Computed properties of Co2Ni2SiGe (P3m1)

The starting structure is that of Ni2Si (P6_3/mmc), with 1/2 of the Ni replaced by Co and 1/2 of the Si replaced by Ge in one ordered arrangement.

We optimised the atoms and lattice with plane-wave PBEsol in VASP, keeping the symmetry. We then ran SCAN (GPAW) on the result. For comparison we relaxed it with the machine-learned potential PET-OMat-S.

Computing times, on virtual CPUs of a shared server
Method | k-points | One run
PBEsol (VASP) | 12×12×8 | not given
SCAN (GPAW) | 12×12×8 | 11 min on 8 CPUs
PET-OMat-S | n/a | under 1 s on 1 CPU
One run is the wall time to compute the 6-atom cell from scratch, at fixed geometry with those k-points, plus any analysis of its bands, orbitals and charges, which differs between methods.

A machine-learned potential finds that this structure, once disturbed, distorts and gains at least 43 meV per atom. The density of states is a broadened average over interpolated bands, and can be 20% or more from the value at the Fermi level itself. The spins were started parallel, and another order may lie lower.

The crystal is trigonal (P3m1). Its primitive cell in extended XYZ format, in Å:
6
Lattice="3.9003 0 0 -1.9501 3.3777 0 0 0 4.9373" pbc="T T T"
Si 0 0 1.133
Co 1.95 1.126 1.324
Co 0 2.252 0.021
Ni 0 0 3.593
Ni 0 2.252 2.445
Ge 1.95 1.126 3.827

Property | PBEsol | PET-OMat-S | SCAN
Formation energy (eV/atom) | −0.390 | −0.308 | n/a
Spin moment per atom (μB) | 0.04 | n/a | 0.34
Volume per atom (Å³) | 10.84 | 11.22 | n/a
Bulk modulus (GPa) | n/a | 198 | n/a
Density of states at E_F (states/eV per atom) | 0.76 | n/a | 0.48

It has no band gap in PBEsol, and the states at the Fermi level are mainly Co d and Ni d.

At 0 K, PET-OMat-S finds it unstable, with imaginary vibration in a supercell of 48 atoms (down to 66i cm⁻¹).